Relaxed structures: Au3Cu8

One point defect at a time was put into Au3Cu8: Cu vacancy (site 3 of 4); Au vacancy (next to 12 Cu). The perfect cell has 33 atoms. Its lattice was held, and the atoms relaxed.

A neutral Cu vacancy (site 3 of 4) in Au3Cu8 (C2/m), 33-atom cell, relaxed in r2SCAN:
32
Lattice="4.1878 -5.5779 -0.0506 -4.1878 -5.5779 0.0506 2.4596 0 -9.3512" pbc="T T T"
Cu -0.046 -7.437 -8.476
Cu 4.139 -5.578 -8.519
Cu -0.046 -3.719 -8.476
Cu 1.626 -9.29 -7.659
Cu 1.628 -5.578 -7.658
Cu 1.626 -1.865 -7.659
Cu 3.279 -7.438 -6.818
Cu -0.916 -5.578 -6.8
Cu 3.279 -3.718 -6.818
Au 0.747 -7.395 -5.976
Au 4.988 -5.578 -6.041
Au 0.747 -3.761 -5.976
Cu 2.492 -9.267 -5.115
Cu 2.517 -5.578 -5.123
Cu 2.492 -1.889 -5.115
Cu -0.041 -9.295 -4.227
Cu -0.041 -1.861 -4.227
Au 1.652 -7.393 -3.359
Au 1.652 -3.762 -3.359
Au -2.425 -5.578 -3.327
Cu 3.377 -5.578 -2.592
Cu -0.83 -7.469 -2.516
Cu -0.83 -3.687 -2.516
Cu 0.854 -9.298 -1.703
Cu 0.822 -5.578 -1.677
Cu 0.854 -1.858 -1.703
Cu 2.505 -7.425 -0.87
Cu 2.505 -3.731 -0.87
Cu -1.67 -5.578 -0.834
Au 4.192 -5.578 -0.069
Au 0.001 -7.442 -0.001
Au 0.001 -3.714 -0.001

A neutral Cu vacancy (site 3 of 4) in Au3Cu8 (C2/m), 33-atom cell, relaxed in PBEsol:
32
Lattice="4.1663 -5.548 -0.0483 -4.1663 -5.548 0.0483 2.4426 0 -9.2855" pbc="T T T"
Cu 4.112 -5.548 -8.46
Cu -0.05 -7.397 -8.417
Cu -0.05 -3.699 -8.417
Cu 1.613 -9.239 -7.603
Cu 1.617 -5.548 -7.606
Cu 1.613 -1.857 -7.603
Cu 3.263 -7.399 -6.77
Cu 3.263 -3.697 -6.77
Cu -0.912 -5.548 -6.745
Au 4.96 -5.548 -5.996
Au 0.746 -7.355 -5.932
Au 0.746 -3.741 -5.932
Cu 2.479 -9.22 -5.076
Cu 2.502 -5.548 -5.086
Cu 2.479 -1.876 -5.076
Cu -0.041 -9.246 -4.199
Cu -0.041 -1.85 -4.199
Au 1.639 -7.351 -3.338
Au -2.418 -5.548 -3.308
Au 1.639 -3.745 -3.338
Cu 3.359 -5.548 -2.571
Cu -0.83 -7.429 -2.503
Cu -0.83 -3.667 -2.503
Cu 0.847 -9.249 -1.692
Cu 0.811 -5.548 -1.668
Cu 0.847 -1.847 -1.692
Cu 2.492 -7.384 -0.865
Cu 2.492 -3.712 -0.865
Cu -1.663 -5.548 -0.828
Au 0 -7.403 -0.002
Au 0 -3.693 -0.002
Au 0.004 0 -0.013

A neutral Au vacancy (next to 12 Cu) in Au3Cu8 (C2/m), 33-atom cell, relaxed in r2SCAN:
{"group": "C2/m", "cell": {"a": 8.376, "b": 11.156, "c": 9.669, "beta": 105.43}, "sites": [["Au", "4g", 0, 0.3329, 0], ["Au", "4i", 0.0926, 0, 0.646], ["Au", "8j", 0.0958, 0.3341, 0.6441], ["Cu", "4i", 0.0489, 0.5, 0.8226], ["Cu", "4i", 0.1411, 0.5, 0.453], ["Cu", "4i", 0.175, 0, 0.2595], ["Cu", "4i", 0.2349, 0.5, 0.0853], ["Cu", "8j", 0.0434, 0.1629, 0.8259], ["Cu", "8j", 0.1388, 0.1667, 0.4531], ["Cu", "8j", 0.1803, 0.3334, 0.2696], ["Cu", "8j", 0.2225, 0.1632, 0.087]]}

A neutral Au vacancy (next to 12 Cu) in Au3Cu8 (C2/m), 33-atom cell, relaxed in PBEsol:
{"group": "C2/m", "cell": {"a": 8.333, "b": 11.096, "c": 9.601, "beta": 105.4}, "sites": [["Au", "4g", 0, 0.3333, 0], ["Au", "4i", 0.0923, 0, 0.6453], ["Au", "8j", 0.095, 0.3339, 0.6439], ["Cu", "4i", 0.0478, 0.5, 0.822], ["Cu", "4i", 0.1411, 0.5, 0.4538], ["Cu", "4i", 0.1758, 0, 0.2604], ["Cu", "4i", 0.2349, 0.5, 0.0856], ["Cu", "8j", 0.0433, 0.1629, 0.8257], ["Cu", "8j", 0.139, 0.1667, 0.4531], ["Cu", "8j", 0.1808, 0.3335, 0.2697], ["Cu", "8j", 0.2227, 0.1634, 0.0871]]}
